SnGe2Te6 (C2/c)

The starting structure is a calculated one from the Alexandria database (agm003499199).

Structure relaxed by r2SCAN in the program VASP. Also run on that structure: the hybrid HSE06 (VASP). Relaxed separately: PBEsol (VASP).

Computing times, on virtual CPUs of a shared Intel Xeon server
Method | k-points | One run
r2SCAN (VASP) | 3×3×3 | not given
r2SCAN (GPAW) | 3×3×3 | 26 min on 8 CPUs
PBEsol (VASP) | 3×3×3 | not given
MS1 (VASP) | 3×3×3 | not given
HSE06 (VASP) | 2×2×2 | not given
One run is the wall time to compute the 18-atom cell from scratch, at fixed geometry with those k-points, plus any analysis of its bands, orbitals and charges, which differs between methods.

Spin-orbit coupling is left out of the properties listed below, though the crystal holds Te.

The crystal is monoclinic (C2/c). Its primitive cell in extended XYZ format, in Å:
18
Lattice="6.7173 -6.389 -0.0121 6.7173 6.389 -0.0121 -1.6905 0 7.1518" pbc="T T T"
Ge 8.052 -0.758 5.161
Ge 3.692 0.758 1.967
Ge 2.847 -0.758 5.543
Ge 8.897 0.758 1.585
Sn 5.449 -4.851 5.352
Sn 6.295 4.851 1.776
Te 1.198 0.889 1.225
Te 10.546 -0.889 5.903
Te 11.391 0.889 2.327
Te 0.353 -0.889 4.801
Te 8.351 -1.411 0.148
Te 3.393 1.411 6.979
Te 4.239 -1.411 3.403
Te 7.505 1.411 3.724
Te 7.847 -2.837 3.529
Te 3.897 2.837 3.599
Te 4.743 -2.837 0.023
Te 7.002 2.837 7.105

Property | Method and value
Band gap (eV) | r2SCAN gives 0.46, HSE06 gives 0.75, PBEsol gives 0.00
Formation energy (eV/atom) | r2SCAN gives −0.025, PBEsol gives −0.008
Volume per atom (Å³) | r2SCAN gives 34.09, PBEsol gives 30.82
Harmonic-mean electron mass (m_e) | r2SCAN gives 0.506
Harmonic-mean hole mass (m_e) | r2SCAN gives 0.49

In r2SCAN the gap is indirect; the valence edge is mainly Te p; the conduction edge is mainly Te p.

At 0 K, the machine-learned potential PET-OMat-S finds no imaginary vibration in a supercell of 36 atoms.